W5MoAl2 (P-4m2)

The starting structure is a calculated one from the Open Quantum Materials Database.

The geometry is from r2SCAN (our DFT code, 500 eV cutoff) under symmetry constraints. Values from PBEsol (our DFT code) follow a separate relaxation.

Computing times, on virtual CPUs of a shared AMD EPYC server
Method | k-points | One run
r2SCAN (our DFT code) | 8×8×8 | 1.8 min on 1 CPU
PBEsol (our DFT code) | 8×8×8 | 56 s on 1 CPU
mBEEF (VASP) | 8×8×8 | not given
r2SCAN+SOC (our DFT code) | 8×8×8 | 2.1 min on 2 CPUs
HSE06 (our DFT code) | 7×7×7 | 60 s on 6 CPUs
PBEsol+DMFT (w2dynamics) | 8×8×8 | not given
One run is the wall time to compute the 8-atom cell from scratch, at fixed geometry with those k-points, plus any analysis of its bands, orbitals and charges, which differs between methods. DMFT's k-points and times are for primitive cells, which can have fewer atoms, and one run covers its bands and all the iterations of its loop.

The resistivity is only the part that phonons cause in a perfect, ordered crystal, by the Boltzmann equation with harmonic phonons and no thermal expansion. In tests, half of 74 compounds measured 1.1 to 2 times r2SCAN's value, or 1.2 to 2.1 times PBEsol's, in part from their defects. A quarter measured more, carbides often several times as much, and a few about a third less than was computed. Spin-orbit coupling is left out, and can matter with W: in tests with Ta, W, Re, Ir and Pt, leaving it out put the resistivity 4 to 36% low. The mean over directions is the inverse of the mean conductivity, and is near a polycrystal's value.

Formation energy (eV/atom): r2SCAN gives −0.114, PBEsol gives −0.105
Volume per atom (Å³): r2SCAN gives 15.32, PBEsol gives 15.15
Resistivity from phonons at 300 K (mean over directions), in μΩ cm: r2SCAN gives 22.7, PBEsol gives 22.8
Bulk modulus (GPa): PBEsol gives 263

It has no band gap in r2SCAN, and the states at the Fermi level are mainly W d. It has none in HSE06 either. The force field EAM disagrees on the volume per atom, giving 16.74 Å³. Dynamical mean-field theory (PBEsol+DMFT in w2dynamics; U = 3.2 eV and J = 0.53 eV on Mo d) describes the paramagnet at 600 K. Such results depend on U and J. The paramagnet is a Fermi liquid. It has a mass enhancement of 1.0 and no large unscreened d moment.

At 0 K, r2SCAN finds no imaginary vibration in a supercell of 96 atoms.

data_W5MoAl2
_symmetry_space_group_name_H-M 'P-4m2'
_symmetry_Int_Tables_number 115
_cell_length_a 4.978
_cell_length_b 4.978
_cell_length_c 4.946
_cell_angle_alpha 90
_cell_angle_beta 90
_cell_angle_gamma 90
loop_
_atom_site_label
_atom_site_fract_x
_atom_site_fract_y
_atom_site_fract_z
Al1 0 0.5 0.2516
Mo1 0 0 0.5
W1 0 0 0
W2 0.5 0.2501 0.2487